Monoclinic Cd2ZnHgS4 from first principles

This crystal was modelled from CdHgS2 (R3m; itself made from CdS by substitution) by making a 2 + 2 superlattice of Hg and Zn (11-20) planes ({110} on the underlying cubic axes).

Method
Structure relaxed by r2SCAN in the program VASP. Also run on that structure: the hybrid HSE06@PBE (GPAW). Relaxed separately: PBEsol (VASP).

Computing times, on virtual CPUs of a shared Intel Xeon server
Method | k-points | One run
r2SCAN (VASP) | 4×4×3 | not given
PBEsol (VASP) | 4×4×3 | not given
mBJ (VASP) | 4×4×3 | not given
HSE06@PBE (GPAW) | 2×2×2 | 5.3 min on 4 CPUs
One run is the wall time to compute the 16-atom cell from scratch, at fixed geometry with those k-points, plus any analysis of its bands, orbitals and charges, which differs between methods.

Spin-orbit coupling is left out of the properties listed below, though the crystal holds Hg. The formation energy's elemental references include the S8 molecule.

Properties
Property | Method and value
Band gap (eV) | r2SCAN gives 1.11, HSE06@PBE gives 1.67, PBEsol gives 0.66
Formation energy (eV/atom) | r2SCAN gives −0.679, PBEsol gives −0.545
Volume per atom (Å³) | r2SCAN gives 23.98, PBEsol gives 23.44
Harmonic-mean electron mass (m_e) | r2SCAN gives 0.127, PBEsol gives 0.085

In r2SCAN the gap is direct in this ordered cell; the valence edge is mainly S p; the conduction edge is mainly S s and Hg s. mBJ in the program VASP disagrees on the harmonic-mean electron mass, giving 0.234 m_e.

Stability
At 0 K, the machine-learned potential PET-OMat-S finds no imaginary vibration at the zone centre.

Structure
data_Cd2ZnHgS4
_symmetry_space_group_name_H-M 'Pc'
_symmetry_Int_Tables_number 7
_cell_length_a 7.06
_cell_length_b 8.176
_cell_length_c 7.042
_cell_angle_alpha 90
_cell_angle_beta 109.25
_cell_angle_gamma 90
loop_
_atom_site_label
_atom_site_fract_x
_atom_site_fract_y
_atom_site_fract_z
S1 0.3517 0.6238 0.119
S2 0.3806 0.125 0.1221
S3 0.8859 0.3938 0.1442
S4 0.8813 0.1416 0.6121
Cd1 0.5029 0.6196 0.4991
Cd2 0.5006 0.1317 0.5003
Zn1 0.0012 0.6199 0.0022
Hg1 0.9959 0.1325 0.0011